V6B3C (C2/m)

This crystal was derived from Cr3C2 (Cmcm) by replacing Cr by Fe, then replacing Fe by V, then replacing 75% of the C by B in an ordered pattern.

How was it computed?
Our DFT code relaxed the cell in r2SCAN, with our DFT code's soft PAW datasets, plane waves to 500 eV, Gaussian smearing of 0.1 eV. That geometry also served for the hybrid HSE06 (our DFT code). A copy was also relaxed with PBEsol (our DFT code).

Computing times, on virtual CPUs of a shared AMD EPYC server
Method | k-points | One run
r2SCAN (our DFT code) | 11×11×5 | 89 s on 1 CPU
r2SCAN (VASP) | 11×11×5 | not given
PBEsol (our DFT code) | 11×11×5 | 62 s on 1 CPU
r2SCAN (our DFT code, second run) | 11×11×5 | 57 s on 1 CPU
HSE06 (our DFT code) | 10×10×5 | 80 s on 8 CPUs
One run is the wall time to compute the 10-atom cell from scratch, at fixed geometry with those k-points, plus any analysis of its bands, orbitals and charges, which differs between methods.

The formation energy's elemental references include diamond-cubic C. HSE06 tends to make a metal's bands too wide and its moments too large, so a GGA is often nearer to measurement. The density of states is a broadened average over interpolated bands, and can be 20% or more from the value at the Fermi level itself.

Where are the atoms?
data_V6B3C
_symmetry_space_group_name_H-M 'C2/m'
_symmetry_Int_Tables_number 12
_cell_length_a 9.409
_cell_length_b 2.955
_cell_length_c 7.387
_cell_angle_alpha 90
_cell_angle_beta 90.24
_cell_angle_gamma 90
loop_
_atom_site_label
_atom_site_fract_x
_atom_site_fract_y
_atom_site_fract_z
C1 0 0 0
B1 0 0 0.5
B2 0.2584 0 0.2481
V1 0.076 0 0.7544
V2 0.6402 0 0.0632
V3 0.355 0 0.5655

What does the calculation predict?
Property | Method and value
Formation energy (eV/atom) | r2SCAN gives −0.568, PBEsol gives −0.534
Volume per atom (Å³) | r2SCAN gives 10.27, PBEsol gives 10.10
Bulk modulus (GPa) | PBEsol gives 255
Density of states within 0.4 eV of E_F (states/eV per atom) | r2SCAN gives 0.48, HSE06 gives 0.33, PBEsol gives 0.53

It has no band gap in r2SCAN, and the states at the Fermi level are mainly V d. It has none in HSE06 either.

What is known of its stability?
At 0 K, PBEsol finds no imaginary vibration at the zone centre. Its r2SCAN energy of mixing from V3C2 and V3B2 in the Cmcm structure is −78 meV/atom.